Relaxed structures: Ni3Ag3Sn2

In Ni3Ag3Sn2, every Ni atom was replaced by Pd or Au. Each began in the structure of Ni3Ag3Sn2, and the atoms and the lattice relaxed within its symmetry.

Ni3Ag3Sn2 (Pmm2), unstable to distortion according to a learned potential, relaxed in LDA (VASP):
{"group": "Pmm2", "cell": {"a": 4.382, "b": 5.62, "c": 4.803}, "sites": [["Ag", "1b", 0, 0.5, 0.314], ["Ag", "2g", 0, 0.2422, 0.8365], ["Ni", "1c", 0.5, 0, 0.6552], ["Ni", "2h", 0.5, 0.2336, 0.1747], ["Sn", "1a", 0, 0, 0.3324], ["Sn", "1d", 0.5, 0.5, 0.6761]]}

Pd3Ag3Sn2 (Pmm2), relaxed in LDA (VASP):
{"group": "Pmm2", "cell": {"a": 4.577, "b": 5.771, "c": 4.928}, "sites": [["Ag", "1b", 0, 0.5, 0.324], ["Ag", "2g", 0, 0.2481, 0.8326], ["Pd", "1c", 0.5, 0, 0.6654], ["Pd", "2h", 0.5, 0.2492, 0.1713], ["Sn", "1a", 0, 0, 0.3256], ["Sn", "1d", 0.5, 0.5, 0.6771]]}

Pd3Ag3Sn2 (Pmm2), held on the lattice of Ni3Ag3Sn2, relaxed in LDA (VASP):
{"group": "Pmm2", "cell": {"a": 4.382, "b": 5.62, "c": 4.803}, "sites": [["Ag", "1b", 0, 0.5, 0.3261], ["Ag", "2g", 0, 0.2489, 0.8321], ["Pd", "1c", 0.5, 0, 0.6662], ["Pd", "2h", 0.5, 0.2493, 0.1711], ["Sn", "1a", 0, 0, 0.326], ["Sn", "1d", 0.5, 0.5, 0.6752]]}
